Relaxed structures: Cr2Al

In Cr2Al, one Cr atom in 18 was replaced by Si, Ta or Ir. All runs used one cell of 27 atoms, in which the atoms and the lattice relaxed.

Si substituting for Cr in Cr2Al (I4/mmm), 1 in 18, relaxed in r2SCAN:
{"group": "I4mm", "cell": {"a": 8.785, "c": 8.648}, "sites": [["Al", "2a", 0, 0, 0.6658], ["Al", "8c", 0.1712, 0.1712, 0.1697], ["Al", "8d", 0, 0.3328, 0.6662], ["Cr", "2a", 0, 0, 0.3399], ["Cr", "8c", 0.1679, 0.1679, 0.4804], ["Cr", "8c", 0.1699, 0.1699, 0.852], ["Cr", "8d", 0, 0.3299, 0.982], ["Cr", "8d", 0, 0.3335, 0.3494], ["Si", "2a", 0, 0, 0.9955]]}

Si substituting for Cr in Cr2Al (I4/mmm), 1 in 18, relaxed in PBEsol:
{"group": "I4mm", "cell": {"a": 8.765, "c": 8.592}, "sites": [["Al", "2a", 0, 0, 0.6649], ["Al", "8c", 0.1712, 0.1712, 0.1697], ["Al", "8d", 0, 0.3328, 0.6663], ["Cr", "2a", 0, 0, 0.3406], ["Cr", "8c", 0.1681, 0.1681, 0.4809], ["Cr", "8c", 0.1699, 0.1699, 0.8516], ["Cr", "8d", 0, 0.3305, 0.9821], ["Cr", "8d", 0, 0.3336, 0.3494], ["Si", "2a", 0, 0, 0.9948]]}

Si substituting for Cr in Cr2Al (I4/mmm), 1 in 18, relaxed in HSE06:
{"group": "I4mm", "cell": {"a": 8.718, "c": 8.686}, "sites": [["Al", "2a", 0, 0, 0.6667], ["Al", "8c", 0.1723, 0.1723, 0.1701], ["Al", "8d", 0, 0.3325, 0.6663], ["Cr", "2a", 0, 0, 0.337], ["Cr", "8c", 0.168, 0.168, 0.478], ["Cr", "8c", 0.1708, 0.1708, 0.8543], ["Cr", "8d", 0, 0.3291, 0.9808], ["Cr", "8d", 0, 0.3328, 0.3505], ["Si", "2a", 0, 0, 0.9963]]}

Ta substituting for Cr in Cr2Al (I4/mmm), 1 in 18, relaxed in r2SCAN:
{"group": "I4mm", "cell": {"a": 8.895, "c": 8.641}, "sites": [["Al", "2a", 0, 0, 0.667], ["Al", "8c", 0.1737, 0.1737, 0.1694], ["Al", "8d", 0, 0.3321, 0.6661], ["Cr", "2a", 0, 0, 0.3465], ["Cr", "8c", 0.1656, 0.1656, 0.4806], ["Cr", "8c", 0.1716, 0.1716, 0.8508], ["Cr", "8d", 0, 0.3343, 0.3509], ["Cr", "8d", 0, 0.3354, 0.9802], ["Ta", "2a", 0, 0, 0.9943]]}

Ta substituting for Cr in Cr2Al (I4/mmm), 1 in 18, relaxed in PBEsol:
{"group": "I4mm", "cell": {"a": 8.872, "c": 8.582}, "sites": [["Al", "2a", 0, 0, 0.6664], ["Al", "8c", 0.1731, 0.1731, 0.1693], ["Al", "8d", 0, 0.3322, 0.6662], ["Cr", "2a", 0, 0, 0.3468], ["Cr", "8c", 0.1658, 0.1658, 0.4806], ["Cr", "8c", 0.1717, 0.1717, 0.8507], ["Cr", "8d", 0, 0.3344, 0.351], ["Cr", "8d", 0, 0.3357, 0.9805], ["Ta", "2a", 0, 0, 0.9932]]}

Ta substituting for Cr in Cr2Al (I4/mmm), 1 in 18, relaxed in HSE06:
{"group": "I4mm", "cell": {"a": 8.814, "c": 8.71}, "sites": [["Al", "2a", 0, 0, 0.668], ["Al", "8c", 0.1741, 0.1741, 0.1702], ["Al", "8d", 0, 0.3323, 0.6656], ["Cr", "2a", 0, 0, 0.3499], ["Cr", "8c", 0.1652, 0.1652, 0.4804], ["Cr", "8c", 0.1722, 0.1722, 0.8522], ["Cr", "8d", 0, 0.3344, 0.3515], ["Cr", "8d", 0, 0.3347, 0.9771], ["Ta", "2a", 0, 0, 0.9935]]}

Ir substituting for Cr in Cr2Al (I4/mmm), 1 in 18, relaxed in r2SCAN:
{"group": "I4mm", "cell": {"a": 8.767, "c": 8.724}, "sites": [["Al", "2a", 0, 0, 0.6664], ["Al", "8c", 0.1689, 0.1689, 0.1685], ["Al", "8d", 0, 0.3338, 0.6658], ["Cr", "2a", 0, 0, 0.3532], ["Cr", "8c", 0.1673, 0.1673, 0.4797], ["Cr", "8c", 0.1699, 0.1699, 0.8479], ["Cr", "8d", 0, 0.3317, 0.9818], ["Cr", "8d", 0, 0.3343, 0.3505], ["Ir", "2a", 0, 0, 0.0037]]}

Ir substituting for Cr in Cr2Al (I4/mmm), 1 in 18, relaxed in PBEsol:
{"group": "I4mm", "cell": {"a": 8.748, "c": 8.663}, "sites": [["Al", "2a", 0, 0, 0.6668], ["Al", "8c", 0.169, 0.169, 0.1685], ["Al", "8d", 0, 0.3339, 0.6657], ["Cr", "2a", 0, 0, 0.3536], ["Cr", "8c", 0.1673, 0.1673, 0.4801], ["Cr", "8c", 0.17, 0.17, 0.8474], ["Cr", "8d", 0, 0.3317, 0.9819], ["Cr", "8d", 0, 0.3343, 0.3504], ["Ir", "2a", 0, 0, 0.0032]]}

Ir substituting for Cr in Cr2Al (I4/mmm), 1 in 18, relaxed in HSE06:
{"group": "I4mm", "cell": {"a": 8.69, "c": 8.768}, "sites": [["Al", "2a", 0, 0, 0.6673], ["Al", "8c", 0.1695, 0.1695, 0.1646], ["Al", "8d", 0, 0.3336, 0.6672], ["Cr", "2a", 0, 0, 0.9799], ["Cr", "8c", 0.1673, 0.1673, 0.8559], ["Cr", "8c", 0.17, 0.17, 0.484], ["Cr", "8d", 0, 0.3313, 0.3524], ["Cr", "8d", 0, 0.3346, 0.982], ["Ir", "2a", 0, 0, 0.3283]]}
